Relaxed structures: Hf4C2AsS

In Hf4C2AsS, every C atom was replaced by N or Si. Each began in the structure of Hf4C2AsS, and the atoms and the lattice relaxed within its symmetry.

Hf4C2AsS (P-6m2), relaxed in LDA (Quantum ESPRESSO):
{"group": "P-6m2", "cell": {"a": 3.339, "c": 12.132}, "sites": [["As", "1e", "2/3", "1/3", 0], ["C", "2h", "1/3", "2/3", 0.2557], ["Hf", "2g", 0, 0, 0.1559], ["Hf", "2i", "2/3", "1/3", 0.3544], ["S", "1b", 0, 0, 0.5]]}

Hf4C2AsS (P-6m2), relaxed in MS-PBEl (VASP):
{"group": "P-6m2", "cell": {"a": 3.384, "c": 12.261}, "sites": [["As", "1e", "2/3", "1/3", 0], ["C", "2h", "1/3", "2/3", 0.2555], ["Hf", "2g", 0, 0, 0.1553], ["Hf", "2i", "2/3", "1/3", 0.3526], ["S", "1b", 0, 0, 0.5]]}

Hf4C2AsS (P-6m2), relaxed in revTPSS (VASP):
{"group": "P-6m2", "cell": {"a": 3.372, "c": 12.26}, "sites": [["As", "1e", "2/3", "1/3", 0], ["C", "2h", "1/3", "2/3", 0.2553], ["Hf", "2g", 0, 0, 0.1553], ["Hf", "2i", "2/3", "1/3", 0.353], ["S", "1b", 0, 0, 0.5]]}

Hf4N2AsS (P-6m2), relaxed in r2SCAN (VASP):
{"group": "P-6m2", "cell": {"a": 3.369, "c": 11.949}, "sites": [["As", "1e", "2/3", "1/3", 0], ["Hf", "2g", 0, 0, 0.1558], ["Hf", "2i", "2/3", "1/3", 0.3511], ["N", "2h", "1/3", "2/3", 0.2537], ["S", "1b", 0, 0, 0.5]]}

Hf4N2AsS (P-6m2), relaxed in PBEsol (GPAW):
{"group": "P-6m2", "cell": {"a": 3.342, "c": 11.999}, "sites": [["As", "1e", "2/3", "1/3", 0], ["Hf", "2g", 0, 0, 0.1565], ["Hf", "2i", "2/3", "1/3", 0.3526], ["N", "2h", "1/3", "2/3", 0.2541], ["S", "1b", 0, 0, 0.5]]}

Hf4N2AsS (P-6m2), relaxed in LDA (Quantum ESPRESSO):
{"group": "P-6m2", "cell": {"a": 3.313, "c": 11.884}, "sites": [["As", "1e", "2/3", "1/3", 0], ["Hf", "2g", 0, 0, 0.1571], ["Hf", "2i", "2/3", "1/3", 0.3527], ["N", "2h", "1/3", "2/3", 0.2542], ["S", "1b", 0, 0, 0.5]]}

Hf4N2AsS (P-6m2), relaxed in MS-PBEl (VASP):
{"group": "P-6m2", "cell": {"a": 3.355, "c": 12.013}, "sites": [["As", "1e", "2/3", "1/3", 0], ["Hf", "2g", 0, 0, 0.1562], ["Hf", "2i", "2/3", "1/3", 0.3511], ["N", "2h", "1/3", "2/3", 0.254], ["S", "1b", 0, 0, 0.5]]}

Hf4Si2AsS (P-6m2), relaxed in PBEsol (GPAW):
{"group": "P-6m2", "cell": {"a": 3.693, "c": 12.6}, "sites": [["As", "1e", "2/3", "1/3", 0], ["Hf", "2g", 0, 0, 0.1358], ["Hf", "2i", "2/3", "1/3", 0.3702], ["S", "1b", 0, 0, 0.5], ["Si", "2h", "1/3", "2/3", 0.2533]]}

Hf4Si2AsS (P-6m2), relaxed in LDA (Quantum ESPRESSO):
{"group": "P-6m2", "cell": {"a": 3.656, "c": 12.492}, "sites": [["As", "1e", "2/3", "1/3", 0], ["Hf", "2g", 0, 0, 0.136], ["Hf", "2i", "2/3", "1/3", 0.3706], ["S", "1b", 0, 0, 0.5], ["Si", "2h", "1/3", "2/3", 0.2535]]}

Hf4Si2AsS (P-6m2), relaxed in MS-PBEl (VASP):
{"group": "P-6m2", "cell": {"a": 3.715, "c": 12.632}, "sites": [["As", "1e", "2/3", "1/3", 0], ["Hf", "2g", 0, 0, 0.1357], ["Hf", "2i", "2/3", "1/3", 0.3685], ["S", "1b", 0, 0, 0.5], ["Si", "2h", "1/3", "2/3", 0.2527]]}

Hf4Si2AsS (P-6m2), relaxed in revTPSS (VASP):
{"group": "P-6m2", "cell": {"a": 3.689, "c": 12.641}, "sites": [["As", "1e", "2/3", "1/3", 0], ["Hf", "2g", 0, 0, 0.1359], ["Hf", "2i", "2/3", "1/3", 0.3687], ["S", "1b", 0, 0, 0.5], ["Si", "2h", "1/3", "2/3", 0.2527]]}

Hf4N2AsS (P-6m2), held on the lattice of Hf4C2AsS, relaxed in r2SCAN (VASP):
{"group": "P-6m2", "cell": {"a": 3.401, "c": 12.186}, "sites": [["As", "1e", "2/3", "1/3", 0], ["Hf", "2g", 0, 0, 0.1558], ["Hf", "2i", "2/3", "1/3", 0.3497], ["N", "2h", "1/3", "2/3", 0.2535], ["S", "1b", 0, 0, 0.5]]}

Hf4N2AsS (P-6m2), held on the lattice of Hf4C2AsS, relaxed in PBEsol (GPAW):
{"group": "P-6m2", "cell": {"a": 3.37, "c": 12.229}, "sites": [["As", "1e", "2/3", "1/3", 0], ["Hf", "2g", 0, 0, 0.1567], ["Hf", "2i", "2/3", "1/3", 0.3516], ["N", "2h", "1/3", "2/3", 0.254], ["S", "1b", 0, 0, 0.5]]}

Hf4N2AsS (P-6m2), held on the lattice of Hf4C2AsS, relaxed in LDA (Quantum ESPRESSO):
{"group": "P-6m2", "cell": {"a": 3.339, "c": 12.132}, "sites": [["As", "1e", "2/3", "1/3", 0], ["Hf", "2g", 0, 0, 0.1573], ["Hf", "2i", "2/3", "1/3", 0.3517], ["N", "2h", "1/3", "2/3", 0.2541], ["S", "1b", 0, 0, 0.5]]}

Hf4N2AsS (P-6m2), held on the lattice of Hf4C2AsS, relaxed in MS-PBEl (VASP):
{"group": "P-6m2", "cell": {"a": 3.384, "c": 12.261}, "sites": [["As", "1e", "2/3", "1/3", 0], ["Hf", "2g", 0, 0, 0.1562], ["Hf", "2i", "2/3", "1/3", 0.3497], ["N", "2h", "1/3", "2/3", 0.2539], ["S", "1b", 0, 0, 0.5]]}
